Relaxed structures: HfSnO4

In HfSnO4, a fraction x of the Sn atoms was replaced by Ge. Every composition used one cell of 12 atoms with 2 of these sites, and the atoms and the lattice relaxed.

HfGeO4 (P21/m), unstable to distortion according to a learned potential, relaxed in LDA (GPAW):
{"group": "P2_1/m", "cell": {"a": 5.702, "b": 3.579, "c": 6.945, "beta": 112.3}, "sites": [["Ge", "2e", 0.2281, 0.75, 0.5522], ["Hf", "2e", 0.2641, 0.75, 0.0657], ["O", "2e", 0.1056, 0.25, 0.9439], ["O", "2e", 0.1307, 0.25, 0.5291], ["O", "2e", 0.3628, 0.75, 0.3646], ["O", "2e", 0.4254, 0.75, 0.8278]]}
